Relaxed structures: NbCo4Al3

Biaxial strain was applied to NbCo4Al3 in the (001) plane. Positive strain is tensile. The atoms and the rest of the lattice relaxed, so that the only stress is the imposed one.

NbCo4Al3 (I4/mmm), spin-polarized, relaxed in r2SCAN (VASP):
{"group": "I4/mmm", "cell": {"a": 4.103, "c": 11.606}, "sites": [["Al", "2b", 0, 0, 0.5], ["Al", "4e", 0, 0, 0.2525], ["Co", "8g", 0, 0.5, 0.1273], ["Nb", "2a", 0, 0, 0]]}

NbCo4Al3 (I4/mmm), -2% biaxial strain in the (001) plane, relaxed in r2SCAN (VASP):
{"group": "I4/mmm", "cell": {"a": 4.02, "c": 12.005}, "sites": [["Al", "2b", 0, 0, 0.5], ["Al", "4e", 0, 0, 0.2516], ["Co", "8g", 0, 0.5, 0.1279], ["Nb", "2a", 0, 0, 0]]}

NbCo4Al3 (I4/mmm), -2% biaxial strain in the (001) plane, relaxed in PBEsol (VASP):
{"group": "I4/mmm", "cell": {"a": 4.003, "c": 12.002}, "sites": [["Al", "2b", 0, 0, 0.5], ["Al", "4e", 0, 0, 0.2513], ["Co", "8g", 0, 0.5, 0.1275], ["Nb", "2a", 0, 0, 0]]}

NbCo4Al3 (I4/mmm), -1% biaxial strain in the (001) plane, spin-polarized, relaxed in r2SCAN (VASP):
{"group": "I4/mmm", "cell": {"a": 4.061, "c": 11.71}, "sites": [["Al", "2b", 0, 0, 0.5], ["Al", "4e", 0, 0, 0.2522], ["Co", "8g", 0, 0.5, 0.1275], ["Nb", "2a", 0, 0, 0]]}

NbCo4Al3 (I4/mmm), -1% biaxial strain in the (001) plane, spin-polarized, relaxed in PBEsol (VASP):
{"group": "I4/mmm", "cell": {"a": 4.044, "c": 11.673}, "sites": [["Al", "2b", 0, 0, 0.5], ["Al", "4e", 0, 0, 0.252], ["Co", "8g", 0, 0.5, 0.1273], ["Nb", "2a", 0, 0, 0]]}

NbCo4Al3 (I4/mmm), +1% biaxial strain in the (001) plane, spin-polarized, relaxed in r2SCAN (VASP):
{"group": "I4/mmm", "cell": {"a": 4.143, "c": 11.514}, "sites": [["Al", "2b", 0, 0, 0.5], ["Al", "4e", 0, 0, 0.2527], ["Co", "8g", 0, 0.5, 0.1272], ["Nb", "2a", 0, 0, 0]]}

NbCo4Al3 (I4/mmm), +1% biaxial strain in the (001) plane, spin-polarized, relaxed in PBEsol (VASP):
{"group": "I4/mmm", "cell": {"a": 4.126, "c": 11.439}, "sites": [["Al", "2b", 0, 0, 0.5], ["Al", "4e", 0, 0, 0.2525], ["Co", "8g", 0, 0.5, 0.127], ["Nb", "2a", 0, 0, 0]]}

NbCo4Al3 (I4/mmm), +2% biaxial strain in the (001) plane, spin-polarized, relaxed in r2SCAN (VASP):
{"group": "I4/mmm", "cell": {"a": 4.184, "c": 11.426}, "sites": [["Al", "2b", 0, 0, 0.5], ["Al", "4e", 0, 0, 0.2529], ["Co", "8g", 0, 0.5, 0.1271], ["Nb", "2a", 0, 0, 0]]}

NbCo4Al3 (I4/mmm), +2% biaxial strain in the (001) plane, spin-polarized, relaxed in PBEsol (VASP):
{"group": "I4/mmm", "cell": {"a": 4.167, "c": 11.325}, "sites": [["Al", "2b", 0, 0, 0.5], ["Al", "4e", 0, 0, 0.2528], ["Co", "8g", 0, 0.5, 0.127], ["Nb", "2a", 0, 0, 0]]}

NbCo4Al3 (I4/mmm), +2% biaxial strain in the (001) plane, other dimensions held, spin-polarized, relaxed in r2SCAN (VASP):
{"group": "I4/mmm", "cell": {"a": 4.184, "c": 11.609}, "sites": [["Al", "2b", 0, 0, 0.5], ["Al", "4e", 0, 0, 0.2525], ["Co", "8g", 0, 0.5, 0.1269], ["Nb", "2a", 0, 0, 0]]}

NbCo4Al3 (I4/mmm), +2% biaxial strain in the (001) plane, other dimensions held, spin-polarized, relaxed in PBEsol (VASP):
{"group": "I4/mmm", "cell": {"a": 4.167, "c": 11.553}, "sites": [["Al", "2b", 0, 0, 0.5], ["Al", "4e", 0, 0, 0.2523], ["Co", "8g", 0, 0.5, 0.1267], ["Nb", "2a", 0, 0, 0]]}
